Relaxed structures: Y4Al2O9

One point defect at a time was put into Y4Al2O9: O vacancy (site 4 of 9); Al vacancy (site 2 of 2); Y vacancy (site 4 of 4). The perfect cell has 60 atoms. Its lattice was held, and the atoms relaxed.

Y4Al2O9 (P21/c), relaxed in HSE06:
{"group": "P2_1/c", "cell": {"a": 7.361, "b": 10.452, "c": 11.131, "beta": 108.52}, "sites": [["Al", "4e", 0.2175, 0.6795, 0.6279], ["Al", "4e", 0.3461, 0.1772, 0.8858], ["O", "4e", 0.074, 0.7339, 0.4808], ["O", "4e", 0.0773, 0.0055, 0.3935], ["O", "4e", 0.2107, 0.2372, 0.2523], ["O", "4e", 0.2121, 0.5169, 0.6547], ["O", "4e", 0.231, 0.7389, 0.2687], ["O", "4e", 0.3041, 0.0179, 0.8392], ["O", "4e", 0.3629, 0.2303, 0.0377], ["O", "4e", 0.4334, 0.7396, 0.6163], ["O", "4e", 0.4352, 0.0077, 0.6075], ["Y", "4e", 0.0228, 0.596, 0.3054], ["Y", "4e", 0.1618, 0.1218, 0.5834], ["Y", "4e", 0.3396, 0.6271, 0.9382], ["Y", "4e", 0.4764, 0.1096, 0.215]]}

Y4Al2O9 (P21/c), relaxed in r2SCAN:
{"group": "P2_1/c", "cell": {"a": 7.373, "b": 10.47, "c": 11.136, "beta": 108.53}, "sites": [["Al", "4e", 0.217, 0.6799, 0.6277], ["Al", "4e", 0.3459, 0.1777, 0.886], ["O", "4e", 0.0738, 0.7349, 0.4807], ["O", "4e", 0.0777, 0.006, 0.3932], ["O", "4e", 0.2107, 0.2366, 0.2526], ["O", "4e", 0.2115, 0.5171, 0.653], ["O", "4e", 0.2308, 0.7387, 0.2687], ["O", "4e", 0.3039, 0.0185, 0.8388], ["O", "4e", 0.3628, 0.2311, 0.0378], ["O", "4e", 0.4334, 0.7391, 0.6163], ["O", "4e", 0.436, 0.0074, 0.608], ["Y", "4e", 0.0232, 0.5956, 0.3064], ["Y", "4e", 0.1624, 0.121, 0.5845], ["Y", "4e", 0.3394, 0.6272, 0.9381], ["Y", "4e", 0.476, 0.1098, 0.2146]]}

Y4Al2O9 (P21/c), relaxed in r2SCAN+D3(BJ):
{"group": "P2_1/c", "cell": {"a": 7.351, "b": 10.445, "c": 11.1, "beta": 108.51}, "sites": [["Al", "4e", 0.2166, 0.6798, 0.6275], ["Al", "4e", 0.3456, 0.1777, 0.8862], ["O", "4e", 0.0736, 0.7355, 0.4806], ["O", "4e", 0.0779, 0.0063, 0.393], ["O", "4e", 0.2104, 0.2366, 0.2527], ["O", "4e", 0.2108, 0.5167, 0.6516], ["O", "4e", 0.2308, 0.7389, 0.2688], ["O", "4e", 0.3041, 0.0182, 0.8393], ["O", "4e", 0.3628, 0.2316, 0.0381], ["O", "4e", 0.4335, 0.7389, 0.6164], ["O", "4e", 0.4366, 0.0073, 0.6084], ["Y", "4e", 0.0236, 0.5955, 0.3071], ["Y", "4e", 0.1626, 0.1204, 0.585], ["Y", "4e", 0.3394, 0.6274, 0.9383], ["Y", "4e", 0.4758, 0.1101, 0.2144]]}

A neutral O vacancy (site 4 of 9) in Y4Al2O9 (P21/c), 60-atom cell, relaxed in HSE06:
59
Lattice="7.3612 0 -0.0007 0 10.4518 0 -3.534 0 10.5553" pbc="T T T"
O 6.745 2.447 0.204
O 2.534 2.393 0.413
Y 4.643 3.905 0.663
Y 0.888 3.955 0.887
O 2.813 5.144 1.15
O 6.41 5.286 1.125
O 2.774 7.926 1.225
Al 4.403 8.576 1.223
Al 1.143 8.548 1.346
O 0.996 10.242 1.665
O 4.552 10.244 1.703
Y 6.491 1 2.034
Y 2.741 1.119 2.272
O 4.832 2.475 2.44
O 0.656 2.45 2.665
O 4.869 7.691 2.675
O 0.765 7.695 2.844
Y 2.831 6.332 2.987
Y -0.922 6.217 3.22
O 1.029 5.007 3.552
O 4.566 5.023 3.607
Al 4.437 3.327 3.926
O 2.809 2.683 4.057
Al 1.177 3.348 4.071
O -0.86 0.082 4.157
O 2.77 10.303 4.156
Y 4.713 9.198 4.433
Y 0.867 9.162 4.608
O -1.103 7.71 5.05
O 4.981 2.801 5.487
O 0.771 2.83 5.687
Y 2.864 1.314 5.952
Y -0.879 1.303 6.2
O 1.035 0.093 6.406
Al 2.763 7.118 6.395
O 1.074 7.736 6.432
O 4.653 10.412 6.407
Al -0.565 7.113 6.6
O -0.737 5.417 6.883
O 2.792 5.481 7.144
Y 4.74 4.253 7.331
Y 0.991 4.108 7.557
O 3.074 2.744 7.709
O 3.134 8.026 7.904
O -1.117 2.77 7.959
O -0.97 7.961 8.092
Y 1.112 9.291 8.271
Y -2.669 9.445 8.497
O -0.724 0.203 8.84
O 2.827 0.198 8.902
Al 2.68 1.892 9.198
O 1.048 2.515 9.332
Al -0.581 1.861 9.356
O -2.572 5.162 9.44
O 0.975 5.301 9.442
Y 2.921 6.485 9.592
Y -0.823 6.56 9.895
O 1.299 8.038 10.173
O -2.911 7.991 10.337

A neutral O vacancy (site 4 of 9) in Y4Al2O9 (P21/c), 60-atom cell, relaxed in PBEsol:
59
Lattice="7.3303 0 0.0023 0 10.4304 0 -3.5149 0 10.531" pbc="T T T"
O 6.726 2.449 0.223
O 2.519 2.397 0.434
Y 4.624 3.901 0.668
Y 0.883 3.963 0.91
O 6.377 5.287 1.125
O 2.806 5.135 1.151
O 2.761 7.895 1.212
Al 4.394 8.556 1.212
Al 1.127 8.529 1.335
O 0.995 10.23 1.659
O 4.534 10.225 1.724
Y 6.465 1 2.028
Y 2.729 1.128 2.281
O 4.81 2.467 2.43
O 0.654 2.439 2.661
O 4.843 7.667 2.676
O 0.766 7.673 2.845
Y 2.819 6.33 2.975
Y -0.92 6.204 3.218
O 1.023 4.999 3.527
O 4.544 5.023 3.612
Al 4.431 3.319 3.929
O 2.798 2.662 4.062
Al 1.163 3.339 4.077
O 2.755 10.281 4.149
O -0.854 0.099 4.15
Y 4.697 9.198 4.402
Y 0.859 9.153 4.589
O -1.102 7.706 5.019
O 4.972 2.786 5.496
O 0.766 2.812 5.698
Y 2.854 1.307 5.945
Y -0.875 1.285 6.22
O 1.037 0.09 6.39
Al 2.777 7.101 6.358
O 1.08 7.732 6.396
O 4.629 10.378 6.392
Al -0.565 7.099 6.573
O -0.726 5.392 6.85
O 2.779 5.47 7.158
Y 4.724 4.249 7.311
Y 0.989 4.09 7.552
O 3.066 2.742 7.686
O -1.112 2.778 7.946
O 3.125 8.014 7.882
O -0.956 7.947 8.078
Y 1.115 9.258 8.237
Y -2.655 9.422 8.476
O -0.717 0.204 8.788
O 2.818 0.185 8.891
Al 2.685 1.889 9.185
Al -0.585 1.86 9.348
O 1.05 2.524 9.324
O -2.553 5.143 9.421
O 0.968 5.289 9.425
Y 2.912 6.457 9.547
Y -0.818 6.543 9.869
O 1.303 8.015 10.131
O -2.902 7.968 10.294

A neutral O vacancy (site 4 of 9) in Y4Al2O9 (P21/c), 60-atom cell, relaxed in r2SCAN:
59
Lattice="7.3729 0 0 0 10.4705 0 -3.5386 0 10.5586" pbc="T T T"
O 6.757 2.463 0.206
O 2.537 2.406 0.415
Y 4.652 3.911 0.666
Y 0.89 3.97 0.9
O 6.417 5.303 1.128
O 2.822 5.157 1.156
O 2.778 7.946 1.226
Al 4.412 8.587 1.222
Al 1.143 8.559 1.345
O 0.999 10.257 1.652
O 4.559 10.257 1.705
Y 6.501 0.997 2.024
Y 2.744 1.123 2.27
O 4.839 2.475 2.441
O 0.656 2.447 2.669
O 4.876 7.699 2.675
O 0.766 7.706 2.845
Y 2.838 6.348 2.996
Y -0.923 6.224 3.232
O 1.03 5.008 3.547
O 4.574 5.027 3.618
Al 4.447 3.328 3.929
O 2.813 2.694 4.058
Al 1.176 3.348 4.074
O -0.86 0.089 4.156
O 2.772 10.325 4.154
Y 4.719 9.219 4.427
Y 0.866 9.18 4.607
O -1.104 7.732 5.052
O 4.99 2.795 5.49
O 0.771 2.827 5.69
Y 2.871 1.32 5.954
Y -0.88 1.297 6.214
O 1.041 0.091 6.413
Al 2.771 7.133 6.392
O 1.079 7.746 6.432
O 4.657 10.426 6.414
Al -0.565 7.129 6.6
O -0.736 5.428 6.866
O 2.794 5.495 7.149
Y 4.748 4.266 7.323
Y 0.991 4.113 7.556
O 3.081 2.751 7.713
O 3.143 8.044 7.901
O -1.119 2.783 7.965
O -0.97 7.978 8.093
Y 1.116 9.307 8.278
Y -2.673 9.466 8.511
O -0.724 0.21 8.839
O 2.832 0.199 8.925
Al 2.688 1.899 9.205
O 1.051 2.514 9.336
Al -0.584 1.87 9.362
O -2.572 5.168 9.44
O 0.973 5.308 9.442
Y 2.927 6.49 9.587
Y -0.825 6.573 9.898
O 1.304 8.046 10.176
O -2.917 7.997 10.34

A neutral O vacancy (site 4 of 9) in Y4Al2O9 (P21/c), 60-atom cell, relaxed in r2SCAN+D3(BJ):
59
Lattice="7.3509 0 0.0015 0 10.4448 0 -3.5259 0 10.5252" pbc="T T T"
O 6.739 2.463 0.208
O 2.528 2.406 0.417
Y 4.638 3.901 0.664
Y 0.888 3.967 0.903
O 6.396 5.295 1.128
O 2.817 5.147 1.158
O 2.77 7.93 1.223
Al 4.403 8.566 1.217
Al 1.137 8.538 1.34
O 0.996 10.236 1.635
O 4.545 10.235 1.693
Y 6.481 0.994 2.012
Y 2.735 1.123 2.261
O 4.826 2.471 2.433
O 0.651 2.442 2.662
O 4.865 7.682 2.668
O 0.765 7.688 2.839
Y 2.831 6.339 2.995
Y -0.92 6.208 3.23
O 1.027 4.999 3.543
O 4.561 5.019 3.624
Al 4.437 3.32 3.919
O 2.805 2.689 4.046
O -0.857 0.092 4.142
Al 1.17 3.34 4.065
O 2.761 10.3 4.138
Y 4.703 9.199 4.413
Y 0.863 9.158 4.593
O -1.103 7.717 5.036
O 4.977 2.782 5.475
O 0.769 2.814 5.676
Y 2.864 1.318 5.935
Y -0.877 1.288 6.201
O 1.042 0.09 6.397
Al 2.769 7.116 6.363
O 1.079 7.725 6.41
O 4.641 10.396 6.399
Al -0.562 7.11 6.578
O -0.731 5.409 6.829
O 2.787 5.48 7.119
Y 4.735 4.257 7.293
Y 0.989 4.1 7.53
O 3.075 2.743 7.688
O -1.117 2.777 7.941
O 3.141 8.024 7.872
O -0.964 7.957 8.07
Y 1.116 9.281 8.254
Y -2.662 9.443 8.491
O -0.719 0.208 8.815
O 2.826 0.195 8.914
Al 2.685 1.894 9.178
Al -0.583 1.866 9.336
O 1.05 2.506 9.307
O -2.56 5.153 9.407
O 0.97 5.294 9.408
Y 2.92 6.469 9.552
Y -0.82 6.558 9.869
O 1.304 8.021 10.141
O -2.908 7.971 10.307

A neutral Al vacancy (site 2 of 2) in Y4Al2O9 (P21/c), 60-atom cell, spin-polarized, relaxed in HSE06:
59
Lattice="7.3612 0 -0.0007 0 10.4518 0 -3.534 0 10.5553" pbc="T T T"
O 6.737 2.432 0.224
O 2.53 2.381 0.391
Y 4.678 3.871 0.679
Y 0.909 3.933 0.895
O 2.84 5.11 1.105
O 6.441 5.275 1.14
O 2.832 7.896 1.19
Al 4.444 8.571 1.224
Al 1.211 8.553 1.29
O 1.028 10.25 1.596
O 4.55 10.234 1.749
Y 6.512 0.967 2.076
Y 2.741 1.126 2.267
O 4.853 2.469 2.461
O 0.672 2.443 2.674
O 4.947 7.695 2.676
O 0.77 7.697 2.764
Y 2.861 6.369 2.978
Y -0.862 6.185 3.187
O 1.059 5.009 3.539
O 4.601 5.036 3.628
Al 4.452 3.341 3.935
O 2.821 2.715 4.065
Al 1.191 3.358 4.072
O 2.752 10.38 4.144
O -0.864 0.078 4.175
Y 4.629 9.221 4.403
Y 0.887 9.075 4.651
O 2.965 7.638 4.877
O -1.041 7.727 4.926
O 4.989 2.827 5.507
O 0.753 2.857 5.685
Y 2.843 1.323 5.924
Y -0.88 1.28 6.196
O 1.053 0.124 6.399
O 4.61 10.405 6.37
Al 2.476 7.082 6.47
O 0.855 7.805 6.517
O 2.727 5.411 6.917
Y 4.655 4.256 7.308
O -0.758 5.469 7.412
Y 1.046 4.055 7.585
O 3.078 2.749 7.738
O -1.089 2.881 7.946
O 3.106 7.962 7.857
O -0.874 8.077 8.248
Y 1.069 9.29 8.238
Y -2.727 9.456 8.433
O -0.809 0.28 8.698
O 2.84 0.189 8.885
Al 2.688 1.869 9.221
Al -0.608 1.895 9.321
O 1.049 2.47 9.328
O -2.637 5.119 9.442
O 1.104 5.256 9.47
Y 2.947 6.524 9.701
Y -0.791 6.411 9.774
O 1.408 8.092 10.186
O -2.826 8.006 10.261

A neutral Al vacancy (site 2 of 2) in Y4Al2O9 (P21/c), 60-atom cell, spin-polarized, relaxed in PBEsol:
59
Lattice="7.3303 0 0.0023 0 10.4304 0 -3.5149 0 10.531" pbc="T T T"
O 6.718 2.432 0.244
O 2.515 2.385 0.424
Y 4.655 3.873 0.69
Y 0.898 3.945 0.935
O 2.825 5.099 1.096
O 2.826 7.868 1.141
O 6.404 5.283 1.159
Al 4.432 8.566 1.212
Al 1.209 8.542 1.265
O 1.03 10.239 1.615
O 4.535 10.224 1.776
Y 6.487 0.979 2.063
Y 2.738 1.143 2.293
O 4.829 2.47 2.457
O 0.671 2.437 2.68
O 0.781 7.672 2.74
O 4.903 7.664 2.667
Y 2.847 6.365 2.939
Y -0.861 6.2 3.231
O 1.057 5.004 3.523
O 4.572 5.047 3.641
Al 4.444 3.342 3.943
O 2.814 2.693 4.088
Al 1.182 3.353 4.088
O 2.749 10.36 4.145
O -0.853 0.113 4.157
Y 4.64 9.202 4.38
Y 0.868 9.087 4.585
O 2.935 7.634 4.844
O -0.998 7.767 4.885
O 4.997 2.822 5.513
O 0.743 2.837 5.704
Y 2.84 1.306 5.939
Y -0.872 1.266 6.193
O 4.604 10.369 6.349
O 1.049 0.095 6.378
Al 2.475 7.029 6.425
O 0.828 7.771 6.462
O 2.715 5.362 6.868
Y 4.659 4.262 7.289
O -0.76 5.444 7.475
Y 1.024 4.056 7.581
O 3.078 2.749 7.717
O 3.051 7.933 7.822
O -1.104 2.847 7.937
O -0.855 8.039 8.218
Y 1.05 9.263 8.226
Y -2.69 9.395 8.38
O -0.801 0.267 8.674
O 2.842 0.176 8.843
Al 2.699 1.866 9.203
Al -0.609 1.882 9.331
O 1.049 2.476 9.321
O -2.651 5.093 9.436
O 1.118 5.25 9.461
Y -0.805 6.375 9.682
Y 2.927 6.499 9.701
O -2.823 7.997 10.206
O 1.457 8.115 10.154

A neutral Al vacancy (site 2 of 2) in Y4Al2O9 (P21/c), 60-atom cell, spin-polarized, relaxed in r2SCAN:
59
Lattice="7.3729 0 0 0 10.4705 0 -3.5386 0 10.5586" pbc="T T T"
O 6.752 2.446 0.225
O 2.537 2.397 0.396
Y 4.684 3.88 0.682
Y 0.909 3.952 0.91
O 2.846 5.126 1.106
O 6.446 5.293 1.153
O 2.836 7.918 1.183
Al 4.45 8.587 1.223
Al 1.213 8.567 1.284
O 1.032 10.267 1.591
O 4.559 10.253 1.743
Y 6.523 0.97 2.062
Y 2.749 1.131 2.269
O 4.861 2.475 2.465
O 0.674 2.444 2.68
O 4.945 7.703 2.676
O 0.77 7.709 2.757
Y 2.863 6.381 2.974
Y -0.866 6.201 3.218
O 1.061 5.013 3.542
O 4.602 5.046 3.651
Al 4.461 3.345 3.941
O 2.827 2.723 4.072
Al 1.193 3.359 4.078
O 2.759 10.398 4.143
O -0.862 0.086 4.169
Y 4.646 9.233 4.407
Y 0.879 9.099 4.631
O 2.952 7.659 4.88
O -1.031 7.757 4.936
O 5.005 2.822 5.509
O 0.754 2.85 5.691
Y 2.852 1.323 5.934
Y -0.879 1.276 6.205
O 1.057 0.107 6.403
O 4.62 10.418 6.375
Al 2.483 7.08 6.467
O 0.843 7.794 6.515
O 2.734 5.412 6.903
Y 4.676 4.276 7.299
O -0.752 5.49 7.423
Y 1.043 4.066 7.584
O 3.093 2.757 7.741
O 3.091 7.976 7.851
O -1.092 2.887 7.952
O -0.873 8.09 8.237
Y 1.061 9.309 8.257
Y -2.721 9.461 8.435
O -0.809 0.288 8.704
O 2.848 0.19 8.896
Al 2.701 1.876 9.223
Al -0.607 1.904 9.332
O 1.055 2.468 9.33
O -2.646 5.125 9.444
O 1.113 5.264 9.471
Y -0.794 6.426 9.745
Y 2.95 6.529 9.711
O 1.418 8.108 10.191
O -2.834 8.017 10.26

A neutral Al vacancy (site 2 of 2) in Y4Al2O9 (P21/c), 60-atom cell, spin-polarized, relaxed in r2SCAN+D3(BJ):
59
Lattice="7.3509 0 0.0015 0 10.4448 0 -3.5259 0 10.5252" pbc="T T T"
O 6.735 2.446 0.226
O 2.53 2.398 0.398
Y 4.67 3.868 0.679
Y 0.907 3.949 0.913
O 2.841 5.116 1.106
O 6.424 5.284 1.154
O 2.827 7.898 1.18
Al 4.439 8.566 1.219
Al 1.207 8.546 1.278
O 1.03 10.245 1.571
O 4.545 10.233 1.723
Y 6.503 0.965 2.049
Y 2.742 1.13 2.259
O 4.849 2.47 2.457
O 0.669 2.437 2.672
O 4.933 7.688 2.671
O 0.765 7.693 2.751
Y 2.856 6.368 2.967
Y -0.864 6.187 3.219
O 1.059 5.003 3.535
O 4.588 5.039 3.658
Al 4.452 3.338 3.931
O 2.82 2.717 4.058
Al 1.187 3.35 4.068
O 2.752 10.37 4.127
O -0.858 0.084 4.155
Y 4.634 9.207 4.401
Y 0.877 9.077 4.618
O 2.94 7.644 4.865
O -1.029 7.733 4.938
O 4.994 2.808 5.493
O 0.752 2.836 5.676
Y 2.847 1.323 5.915
Y -0.875 1.268 6.191
O 1.059 0.104 6.386
Al 2.473 7.06 6.447
O 4.606 10.391 6.36
O 0.831 7.767 6.497
O 2.727 5.395 6.876
Y 4.669 4.272 7.268
O -0.743 5.487 7.383
Y 1.04 4.054 7.558
O 3.091 2.75 7.716
O 3.08 7.957 7.826
O -1.087 2.881 7.927
O -0.871 8.069 8.2
Y 1.059 9.287 8.237
Y -2.711 9.436 8.413
O -0.806 0.285 8.68
O 2.842 0.185 8.884
Al 2.7 1.872 9.196
Al -0.606 1.901 9.305
O 1.055 2.459 9.3
O -2.633 5.11 9.411
O 1.11 5.249 9.438
Y -0.788 6.415 9.713
Y 2.944 6.506 9.677
O -2.822 7.99 10.224
O 1.412 8.08 10.155

A neutral Y vacancy (site 4 of 4) in Y4Al2O9 (P21/c), 60-atom cell, spin-polarized, relaxed in HSE06:
59
Lattice="7.3612 0 -0.0007 0 10.4518 0 -3.534 0 10.5553" pbc="T T T"
O 6.718 2.485 0.231
O 2.566 2.53 0.4
Y 4.722 3.81 0.607
Y 0.811 3.975 1.067
O 2.844 5.069 1.134
O 6.332 5.308 1.126
Al 4.36 8.726 1.078
O 2.809 7.994 1.259
Al 1.176 8.606 1.313
O 1.068 10.335 1.409
O 4.532 10.406 1.442
Y 6.53 0.904 2.066
Y 2.725 1.148 2.217
O 4.927 2.536 2.476
O 5.191 7.979 2.483
O 0.723 2.299 2.671
O 0.393 8.023 2.753
Y -0.804 6.271 3.196
O 0.749 4.821 3.344
O 4.704 4.981 3.582
Al 1.148 3.305 4.048
Al 4.457 3.268 3.973
O 2.815 2.753 4.053
O 2.815 10.407 4.099
O -0.839 0.063 4.172
Y 4.679 9.142 4.535
Y 1.093 9.053 4.642
O 3.05 7.795 4.999
O -1.214 7.547 5.086
O 4.967 2.78 5.536
O 0.787 2.798 5.683
Y 2.878 1.345 5.93
Y -0.852 1.245 6.155
O 1.088 0.057 6.394
O 4.65 10.401 6.438
Al 2.646 7.082 6.512
O 0.985 7.678 6.526
Al -0.642 7.056 6.647
O -0.765 5.362 6.954
O 2.811 5.429 7.07
Y 4.746 4.203 7.444
Y 0.97 4.066 7.567
O 3.087 2.705 7.744
O -1.088 2.727 7.949
O 3.133 7.993 7.935
O -1.044 7.941 8.113
Y 1.088 9.301 8.268
Y -2.68 9.448 8.543
O -0.726 0.185 8.879
O 2.818 0.159 8.966
Al 2.693 1.854 9.231
O 1.058 2.466 9.315
Al -0.585 1.854 9.372
O 0.969 5.272 9.446
O -2.576 5.154 9.529
Y 2.917 6.482 9.659
Y -0.826 6.62 9.938
O 1.25 8.021 10.103
O -2.87 7.948 10.335

A neutral Y vacancy (site 4 of 4) in Y4Al2O9 (P21/c), 60-atom cell, spin-polarized, relaxed in PBEsol:
59
Lattice="7.3303 0 0.0023 0 10.4304 0 -3.5149 0 10.531" pbc="T T T"
O 6.707 2.476 0.308
O 2.438 2.47 0.432
Y 4.692 3.95 0.826
O 6.388 5.381 1.04
Y 0.831 3.994 1.058
O 2.786 5.063 1.056
Al 4.407 8.661 1.102
O 2.827 7.918 1.218
Al 1.19 8.52 1.318
O 4.434 10.396 1.298
O 1.048 10.246 1.494
Y 6.452 0.862 2.003
Y 2.729 1.138 2.223
O 4.807 2.3 2.469
O 5.296 8.121 2.509
O 0.634 2.285 2.72
O 0.573 7.84 2.814
O 4.728 4.82 3.181
Y -0.999 6.272 3.154
O 0.649 4.797 3.323
Al 4.45 3.273 3.898
O 2.781 2.768 4.052
Al 1.106 3.296 4.083
O 2.824 10.392 4.107
O -0.787 0.034 4.175
Y 4.684 9.132 4.486
Y 1.103 9.08 4.623
O 3.05 7.765 4.945
O -1.277 7.502 5.09
O 4.962 2.797 5.502
O 0.786 2.805 5.731
Y 2.885 1.373 5.923
Y -0.841 1.247 6.188
O 1.107 0.082 6.389
O 4.635 10.404 6.426
Al 2.646 7.08 6.486
O 0.985 7.699 6.474
Al -0.641 7.057 6.643
O -0.735 5.366 7.011
O 2.802 5.443 7.115
Y 4.735 4.194 7.393
Y 0.976 4.039 7.625
O 3.062 2.714 7.757
O -1.068 2.746 7.941
O 3.134 8.029 7.887
O -1.013 7.969 8.106
Y 1.088 9.302 8.265
Y -2.66 9.458 8.527
O -0.715 0.217 8.796
O 2.806 0.173 9
Al 2.668 1.883 9.276
Al -0.582 1.868 9.385
O 1.042 2.531 9.407
O -2.55 5.122 9.461
O 0.999 5.267 9.468
Y 2.929 6.456 9.581
Y -0.794 6.555 9.892
O 1.276 7.979 10.058
O -2.851 7.934 10.287

A neutral Y vacancy (site 4 of 4) in Y4Al2O9 (P21/c), 60-atom cell, spin-polarized, relaxed in r2SCAN:
59
Lattice="7.3729 0 0 0 10.4705 0 -3.5386 0 10.5586" pbc="T T T"
O 6.725 2.494 0.246
O 2.547 2.532 0.404
Y 4.704 3.839 0.643
Y 0.813 3.988 1.08
O 2.827 5.087 1.12
O 6.338 5.327 1.114
Al 4.418 8.722 1.12
O 2.833 8.018 1.279
Al 1.198 8.621 1.294
O 1.057 10.342 1.394
O 4.51 10.436 1.409
Y 6.53 0.891 2.044
Y 2.722 1.146 2.215
O 4.907 2.486 2.479
O 5.324 8.067 2.489
O 0.704 2.295 2.683
O 0.459 7.989 2.753
Y -0.879 6.276 3.209
O 0.723 4.833 3.352
O 4.703 4.938 3.448
Al 4.452 3.28 3.962
O 2.805 2.769 4.055
Al 1.132 3.313 4.054
O 2.812 10.421 4.099
O -0.813 0.05 4.172
Y 4.698 9.151 4.492
Y 1.089 9.078 4.666
O 3.064 7.791 4.988
O -1.205 7.577 5.099
O 4.972 2.788 5.529
O 0.78 2.801 5.691
Y 2.887 1.352 5.932
Y -0.855 1.244 6.165
O 1.095 0.058 6.41
O 4.654 10.42 6.434
Al 2.658 7.096 6.514
O 0.996 7.692 6.538
Al -0.636 7.076 6.659
O -0.765 5.378 6.953
O 2.814 5.447 7.093
Y 4.753 4.213 7.436
Y 0.969 4.067 7.574
O 3.088 2.71 7.754
O 3.148 8.016 7.932
O -1.091 2.74 7.955
O -1.035 7.966 8.124
Y 1.088 9.323 8.295
Y -2.681 9.476 8.544
O -0.729 0.198 8.871
O 2.822 0.165 8.995
Al 2.692 1.866 9.249
O 1.054 2.476 9.336
Al -0.59 1.864 9.381
O -2.579 5.155 9.53
O 0.967 5.281 9.451
Y 2.922 6.489 9.646
Y -0.817 6.628 9.952
O 1.26 8.023 10.121
O -2.861 7.952 10.334

A neutral Y vacancy (site 4 of 4) in Y4Al2O9 (P21/c), 60-atom cell, spin-polarized, relaxed in r2SCAN+D3(BJ):
59
Lattice="7.3509 0 0.0015 0 10.4448 0 -3.5259 0 10.5252" pbc="T T T"
O 6.709 2.49 0.248
O 2.539 2.535 0.406
Y 4.691 3.826 0.642
Y 0.812 3.985 1.082
O 2.826 5.078 1.135
O 6.315 5.319 1.115
Al 4.409 8.706 1.115
O 2.827 8 1.289
Al 1.196 8.605 1.287
O 1.056 10.325 1.371
O 4.492 10.421 1.386
Y 6.509 0.888 2.034
Y 2.715 1.149 2.209
O 4.894 2.484 2.474
O 5.327 8.065 2.479
O 0.697 2.295 2.677
O 0.447 7.976 2.739
Y -0.885 6.262 3.203
O 0.723 4.832 3.351
O 4.669 4.948 3.464
O 2.797 2.763 4.044
Al 1.127 3.309 4.046
Al 4.44 3.282 3.952
O 2.8 10.392 4.083
O -0.81 0.052 4.157
Y 4.682 9.131 4.477
Y 1.079 9.051 4.65
O 3.055 7.757 4.954
O -1.198 7.566 5.083
O 4.961 2.781 5.513
O 0.779 2.788 5.678
Y 2.877 1.349 5.911
Y -0.853 1.236 6.149
O 1.093 0.055 6.391
O 4.638 10.391 6.416
Al 2.656 7.071 6.484
O 0.998 7.67 6.516
Al -0.632 7.055 6.638
O -0.76 5.358 6.916
O 2.808 5.425 7.067
Y 4.741 4.201 7.41
Y 0.968 4.051 7.551
O 3.082 2.699 7.73
O -1.088 2.729 7.932
O 3.148 7.991 7.899
O -1.026 7.942 8.101
Y 1.087 9.294 8.269
Y -2.67 9.451 8.522
O -0.725 0.192 8.846
O 2.815 0.156 8.979
Al 2.689 1.857 9.223
O 1.053 2.465 9.309
Al -0.589 1.856 9.356
O 0.964 5.266 9.421
O -2.565 5.139 9.502
Y 2.917 6.468 9.612
Y -0.81 6.613 9.929
O 1.259 7.997 10.089
O -2.848 7.928 10.3
